Crystal record: Ta2NbPAs2 (Pm)

This crystal was built from Ta2NbPN2 (Pm; itself made from TaN by substitution) by replacing N by As.

We optimised the atoms and lattice with plane-wave PBEsol in GPAW, keeping the symmetry. We then ran r2SCAN (VASP) on the result. For comparison we relaxed it with the machine-learned potential SevenNet-l3i5.

Computing times, on virtual CPUs of a shared Intel Xeon server
Method | k-points | One run
PBEsol (GPAW) | 7×11×7 | 2.9 min on 8 CPUs
r2SCAN (VASP) | 7×11×7 | not given
SevenNet-l3i5 | n/a | under 1 s on 1 CPU
One run is the wall time to compute the 6-atom cell from scratch, at fixed geometry with those k-points, plus any analysis of its bands, orbitals and charges, which differs between methods.

The cell's proportions changed by 38% as it relaxed. A machine-learned potential finds that this structure, once disturbed, distorts and gains at least 326 meV per atom. The formation energy's elemental references include orthorhombic P. The density of states is a broadened average over interpolated bands, and can be 20% or more from the value at the Fermi level itself.

Method | Formation energy (eV/atom) | Volume per atom (Å³) | Bulk modulus (GPa) | Density of states at E_F (states/eV per atom)
PBEsol | −0.288 | 17.60 | n/a | 0.42
SevenNet-l3i5 | −0.349 | 18.31 | 137 | n/a
r2SCAN | n/a | n/a | n/a | 0.33

It has no band gap in PBEsol, and the states at the Fermi level are mainly Ta d and Nb d.

At 0 K, SevenNet-l3i5 finds it unstable, with imaginary vibration in a supercell of 12 atoms (down to 30i cm⁻¹).

The crystal is monoclinic (Pm). Its primitive cell in POSCAR format:
Ta2NbPAs2
1.0
0 -4.0537 5.1862
3.3606 0 0
0 6.6716 -0.784
As P Nb Ta
2 1 1 2
Direct
0.3047 0 0.8996
0.9019 0 0.3058
0.6583 0 0.6561
0.3687 0.5 0.6394
0.1376 0 0.1357
0.6287 0.5 0.3635